Relaxed structures: WTi3N4

One point defect at a time was put into WTi3N4: N vacancy (next to 6 Ti); Ti vacancy (site 2 of 2). The perfect cell has 32 atoms. Its lattice was held, and the atoms relaxed.

A neutral N vacancy (next to 6 Ti) in WTi3N4 (P-3m1), 32-atom cell, relaxed in LDA (Quantum ESPRESSO):
{"group": "P3m1", "cell": {"a": 5.724, "c": 10.657}, "sites": [["N", "1a", 0, 0, 0.8668], ["N", "1b", "1/3", "2/3", 0.1322], ["N", "1b", "1/3", "2/3", 0.6206], ["N", "3d", 0.0019, 0.501, 0.3796], ["N", "3d", 0.3319, 0.1659, 0.6195], ["N", "3d", 0.3333, 0.1666, 0.133], ["N", "3d", 0.5001, 0.0002, 0.8683], ["Ti", "1c", "2/3", "1/3", 0.2568], ["Ti", "1c", "2/3", "1/3", 0.4997], ["Ti", "1c", "2/3", "1/3", 0.7421], ["Ti", "3d", 0.1665, 0.3331, 0.7433], ["Ti", "3d", 0.1699, 0.3398, 0.5017], ["Ti", "3d", 0.1709, 0.3418, 0.2554], ["W", "1c", "2/3", "1/3", 0.9995], ["W", "3d", 0.1652, 0.3303, 0.0001]]}

A neutral Ti vacancy (site 2 of 2) in WTi3N4 (P-3m1), 32-atom cell, relaxed in LDA (Quantum ESPRESSO):
{"group": "P-3m1", "cell": {"a": 5.724, "c": 10.657}, "sites": [["N", "2d", "1/3", "2/3", 0.38], ["N", "2d", "1/3", "2/3", 0.8688], ["N", "6i", 0.1649, 0.3297, 0.1331], ["N", "6i", 0.1748, 0.3495, 0.6247], ["Ti", "2c", 0, 0, 0.2761], ["Ti", "3f", 0, 0.5, 0.5], ["Ti", "6i", 0.0005, 0.5003, 0.743], ["W", "1a", 0, 0, 0], ["W", "3e", 0, 0.5, 0]]}
